Relaxed structures: ZrNbSe4

A uniaxial stress strained ZrNbSe4 along [001]. Positive strain is tensile. The atoms and the rest of the lattice relaxed, so that the only stress is the imposed one.

ZrNbSe4 (I-4m2), relaxed in PBEsol (our DFT code):
{"group": "I-4m2", "cell": {"a": 5.177, "c": 10.146}, "sites": [["Nb", "2c", 0, 0.5, 0.25], ["Se", "4e", 0, 0, 0.2632], ["Se", "4f", 0, 0.5, 0.5077], ["Zr", "2a", 0, 0, 0]]}

ZrNbSe4 (I-4m2), relaxed in LDA (VASP):
{"group": "I-4m2", "cell": {"a": 5.154, "c": 10.023}, "sites": [["Nb", "2c", 0, 0.5, 0.25], ["Se", "4e", 0, 0, 0.2653], ["Se", "4f", 0, 0.5, 0.5107], ["Zr", "2a", 0, 0, 0]]}

ZrNbSe4 (I-4m2), relaxed in r2SCAN (our DFT code):
{"group": "I-4m2", "cell": {"a": 5.235, "c": 10.614}, "sites": [["Nb", "2c", 0, 0.5, 0.25], ["Se", "4e", 0, 0, 0.2527], ["Se", "4f", 0, 0.5, 0.0035], ["Zr", "2a", 0, 0, 0]]}

ZrNbSe4 (I-4m2), -0.5% uniaxial strain along [001], relaxed in PBEsol (our DFT code):
{"group": "I-4m2", "cell": {"a": 5.178, "c": 10.096}, "sites": [["Nb", "2c", 0, 0.5, 0.25], ["Se", "4e", 0, 0, 0.2642], ["Se", "4f", 0, 0.5, 0.5087], ["Zr", "2a", 0, 0, 0]]}

ZrNbSe4 (I-4m2), -0.5% uniaxial strain along [001], relaxed in LDA (VASP):
{"group": "I-4m2", "cell": {"a": 5.155, "c": 9.972}, "sites": [["Nb", "2c", 0, 0.5, 0.25], ["Se", "4e", 0, 0, 0.2663], ["Se", "4f", 0, 0.5, 0.5117], ["Zr", "2a", 0, 0, 0]]}

ZrNbSe4 (I-4m2), -0.5% uniaxial strain along [001], relaxed in r2SCAN (our DFT code):
{"group": "I-4m2", "cell": {"a": 5.236, "c": 10.56}, "sites": [["Nb", "2c", 0, 0.5, 0.25], ["Se", "4e", 0, 0, 0.2538], ["Se", "4f", 0, 0.5, 0.0024], ["Zr", "2a", 0, 0, 0]]}

ZrNbSe4 (I-4m2), -1% uniaxial strain along [001], relaxed in PBEsol (our DFT code):
{"group": "I-4m2", "cell": {"a": 5.18, "c": 10.045}, "sites": [["Nb", "2c", 0, 0.5, 0.25], ["Se", "4e", 0, 0, 0.2652], ["Se", "4f", 0, 0.5, 0.5097], ["Zr", "2a", 0, 0, 0]]}

ZrNbSe4 (I-4m2), -1% uniaxial strain along [001], relaxed in LDA (VASP):
{"group": "I-4m2", "cell": {"a": 5.157, "c": 9.922}, "sites": [["Nb", "2c", 0, 0.5, 0.25], ["Se", "4e", 0, 0, 0.2673], ["Se", "4f", 0, 0.5, 0.5127], ["Zr", "2a", 0, 0, 0]]}

ZrNbSe4 (I-4m2), -1% uniaxial strain along [001], relaxed in r2SCAN (our DFT code):
{"group": "I-4m2", "cell": {"a": 5.237, "c": 10.507}, "sites": [["Nb", "2c", 0, 0.5, 0.25], ["Se", "4e", 0, 0, 0.2548], ["Se", "4f", 0, 0.5, 0.0013], ["Zr", "2a", 0, 0, 0]]}

ZrNbSe4 (I-4m2), -1.5% uniaxial strain along [001], relaxed in PBEsol (our DFT code):
{"group": "I-4m2", "cell": {"a": 5.181, "c": 9.995}, "sites": [["Nb", "2c", 0, 0.5, 0.25], ["Se", "4e", 0, 0, 0.2662], ["Se", "4f", 0, 0.5, 0.5108], ["Zr", "2a", 0, 0, 0]]}

ZrNbSe4 (I-4m2), -1.5% uniaxial strain along [001], relaxed in LDA (VASP):
{"group": "I-4m2", "cell": {"a": 5.159, "c": 9.872}, "sites": [["Nb", "2c", 0, 0.5, 0.25], ["Se", "4e", 0, 0, 0.2683], ["Se", "4f", 0, 0.5, 0.5137], ["Zr", "2a", 0, 0, 0]]}

ZrNbSe4 (I-4m2), -1.5% uniaxial strain along [001], relaxed in r2SCAN (our DFT code):
{"group": "I-4m2", "cell": {"a": 5.239, "c": 10.453}, "sites": [["Nb", "2c", 0, 0.5, 0.25], ["Se", "4e", 0, 0, 0.2557], ["Se", "4f", 0, 0.5, 0.0003], ["Zr", "2a", 0, 0, 0]]}

ZrNbSe4 (I-4m2), -1.5% uniaxial strain along [001], other dimensions held, relaxed in PBEsol (our DFT code):
{"group": "I-4m2", "cell": {"a": 5.177, "c": 9.995}, "sites": [["Nb", "2c", 0, 0.5, 0.25], ["Se", "4e", 0, 0, 0.2662], ["Se", "4f", 0, 0.5, 0.5108], ["Zr", "2a", 0, 0, 0]]}

ZrNbSe4 (I-4m2), -1.5% uniaxial strain along [001], other dimensions held, relaxed in LDA (VASP):
{"group": "I-4m2", "cell": {"a": 5.154, "c": 9.872}, "sites": [["Nb", "2c", 0, 0.5, 0.25], ["Se", "4e", 0, 0, 0.2683], ["Se", "4f", 0, 0.5, 0.5138], ["Zr", "2a", 0, 0, 0]]}

ZrNbSe4 (I-4m2), -1.5% uniaxial strain along [001], other dimensions held, relaxed in r2SCAN (our DFT code):
{"group": "I-4m2", "cell": {"a": 5.235, "c": 10.453}, "sites": [["Nb", "2c", 0, 0.5, 0.25], ["Se", "4e", 0, 0, 0.2558], ["Se", "4f", 0, 0.5, 0.0002], ["Zr", "2a", 0, 0, 0]]}
